Relaxed structures: CuGaSe2

The amount of Hf in CuGaSe2 was varied, by putting it in place of one Ga atom in cells of 32 and 16 atoms. In each cell the atoms and the lattice relaxed.

Hf substituting for Ga in CuGaSe2 (I-42d), 12.5% Hf, spin-polarized, relaxed in r2SCAN (VASP):
{"group": "I-4", "cell": {"a": 7.945, "c": 22.514}, "sites": [["Cu", "4e", 0, 0, 0.2465], ["Cu", "4f", 0, 0.5, 0.0012], ["Cu", "8g", 0.2482, 0.2505, 0.3741], ["Ga", "2b", 0, 0, 0.5], ["Ga", "2c", 0, 0.5, 0.25], ["Ga", "2d", 0, 0.5, 0.75], ["Ga", "8g", 0.2418, 0.2443, 0.6274], ["Hf", "2a", 0, 0, 0], ["Se", "8g", 0.0006, 0.2511, 0.1868], ["Se", "8g", 0.0017, 0.7397, 0.934], ["Se", "8g", 0.0031, 0.2507, 0.4375], ["Se", "8g", 0.0076, 0.7556, 0.6901]]}

Hf substituting for Ga in CuGaSe2 (I-42d), 12.5% Hf, spin-polarized, relaxed in PBEsol (VASP):
{"group": "I-4", "cell": {"a": 7.898, "c": 22.451}, "sites": [["Cu", "4e", 0, 0, 0.2471], ["Cu", "4f", 0, 0.5, 0.0013], ["Cu", "8g", 0.2485, 0.251, 0.3742], ["Ga", "2b", 0, 0, 0.5], ["Ga", "2c", 0, 0.5, 0.25], ["Ga", "2d", 0, 0.5, 0.75], ["Ga", "8g", 0.2424, 0.2439, 0.6273], ["Hf", "2a", 0, 0, 0], ["Se", "8g", 0.0003, 0.2615, 0.9345], ["Se", "8g", 0.0018, 0.7515, 0.1869], ["Se", "8g", 0.0054, 0.2528, 0.4376], ["Se", "8g", 0.0101, 0.7571, 0.6898]]}

Hf substituting for Ga in CuGaSe2 (I-42d), 25% Hf, spin-polarized, relaxed in r2SCAN (VASP):
16
Lattice="-2.8115 2.8078 5.7114 2.8115 -2.8078 5.7114 5.6362 5.6287 0" pbc="T T T"
Hf 2.815 0.003 2.871
Cu 5.633 2.818 2.896
Se 4.183 4.162 4.25
Se 1.329 1.441 4.353
Cu 2.793 -2.774 5.705
Cu 2.837 2.781 5.705
Ga 5.547 5.583 5.711
Ga 0.096 5.668 5.711
Se 1.411 -1.4 7.135
Se 4.219 1.406 7.135
Se 1.508 4.243 7.116
Se 4.135 7.008 7.116
Cu 2.815 0.003 8.531
Ga 5.633 2.818 8.544
Se 4.271 4.281 9.961
Se 1.489 1.373 10.064

Hf substituting for Ga in CuGaSe2 (I-42d), 25% Hf, spin-polarized, relaxed in PBEsol (VASP) (doubtful):
16
Lattice="-2.7864 2.7899 5.6887 2.7864 -2.7899 5.6887 5.6068 5.6139 0" pbc="T T T"
Hf 2.795 0.009 2.866
Cu 5.598 2.815 2.886
Se 4.142 4.116 4.236
Se 1.321 1.461 4.323
Cu 2.784 -2.749 5.682
Cu 2.806 2.766 5.682
Ga 5.524 5.547 5.681
Ga 0.1 5.664 5.681
Se 1.431 -1.398 7.113
Se 4.159 1.415 7.113
Se 1.513 4.221 7.101
Se 4.111 6.99 7.101
Cu 2.795 0.009 8.486
Ga 5.598 2.815 8.51
Se 4.268 4.305 9.924
Se 1.482 1.346 10.012
